Relaxed structures: W2SSe3

A uniaxial stress strained a sheet of W2SSe3 in its plane, at right angles to a shortest lattice vector. Positive strain is tensile. The atoms and the rest of the lattice relaxed, so that the only stress is the imposed one.

A sheet of W2SSe3, -0.8% uniaxial strain in its plane, at right angles to a shortest lattice vector, relaxed in r2SCAN (VASP):
6
Lattice="0 3.2878 0 -5.6353 0 0 0 0 16.412" pbc="T T F"
Se -3.277 0 6.549
Se -0.456 1.644 6.513
W -5.175 0 8.213
W -2.322 1.644 8.217
S -0.456 1.644 9.727
Se -3.278 0 9.899

A sheet of W2SSe3, -0.8% uniaxial strain in its plane, at right angles to a shortest lattice vector, relaxed in PBEsol (GPAW):
6
Lattice="0 3.2431 0 -5.5594 0 0 0 0 16.412" pbc="T T F"
Se -3.233 0 6.535
Se -0.45 1.622 6.503
W -5.104 0 8.215
W -2.293 1.622 8.216
S -0.45 1.622 9.739
Se -3.233 0 9.91

A sheet of W2SSe3, +0.8% uniaxial strain in its plane, at right angles to a shortest lattice vector, relaxed in r2SCAN (VASP):
6
Lattice="0 3.2768 0 -5.7262 0 0 0 0 16.412" pbc="T T F"
Se -0.465 1.638 6.519
Se -3.332 0 6.557
W -5.256 0 8.213
W -2.353 1.638 8.217
S -0.466 1.638 9.721
Se -3.333 0 9.89

A sheet of W2SSe3, +0.8% uniaxial strain in its plane, at right angles to a shortest lattice vector, relaxed in PBEsol (GPAW):
6
Lattice="0 3.2337 0 -5.6491 0 0 0 0 16.412" pbc="T T F"
Se -3.288 0 6.544
Se -0.459 1.617 6.51
W -5.183 0 8.214
W -2.323 1.617 8.216
S -0.46 1.617 9.732
Se -3.288 0 9.9

A sheet of W2SSe3, +1.6% uniaxial strain in its plane, at right angles to a shortest lattice vector, relaxed in r2SCAN (VASP):
6
Lattice="0 3.2715 0 -5.7716 0 0 0 0 16.412" pbc="T T F"
Se -0.47 1.636 6.522
Se -3.36 0 6.562
W -5.297 0 8.213
W -2.369 1.636 8.217
S -0.471 1.636 9.718
Se -3.36 0 9.885

A sheet of W2SSe3, +1.6% uniaxial strain in its plane, at right angles to a shortest lattice vector, relaxed in PBEsol (GPAW):
6
Lattice="0 3.2293 0 -5.6939 0 0 0 0 16.412" pbc="T T F"
Se -3.315 0 6.549
Se -0.464 1.615 6.513
W -5.223 0 8.214
W -2.338 1.615 8.216
S -0.464 1.615 9.729
Se -3.316 0 9.895

A sheet of W2SSe3, +1.6% uniaxial strain in its plane, at right angles to a shortest lattice vector, relaxed in TPSS (VASP):
6
Lattice="0 3.259 0 -5.7462 0 0 0 0 16.412" pbc="T T F"
Se -3.345 0 6.535
Se -0.468 1.63 6.499
W -5.271 0 8.214
W -2.36 1.63 8.216
S -0.469 1.63 9.743
Se -3.346 0 9.909

A sheet of W2SSe3, +1.6% uniaxial strain in its plane, at right angles to a shortest lattice vector, other dimensions held, relaxed in r2SCAN (VASP):
6
Lattice="0 3.2821 0 -5.7716 0 0 0 0 16.412" pbc="T T F"
Se -0.47 1.641 6.523
Se -3.359 0 6.564
W -5.298 0 8.213
W -2.369 1.641 8.217
S -0.47 1.641 9.717
Se -3.36 0 9.884

A sheet of W2SSe3, +1.6% uniaxial strain in its plane, at right angles to a shortest lattice vector, other dimensions held, relaxed in PBEsol (GPAW):
6
Lattice="0 3.2382 0 -5.6939 0 0 0 0 16.412" pbc="T T F"
Se -0.463 1.619 6.515
Se -3.314 0 6.551
W -5.224 0 8.214
W -2.339 1.619 8.216
S -0.464 1.619 9.727
Se -3.315 0 9.894
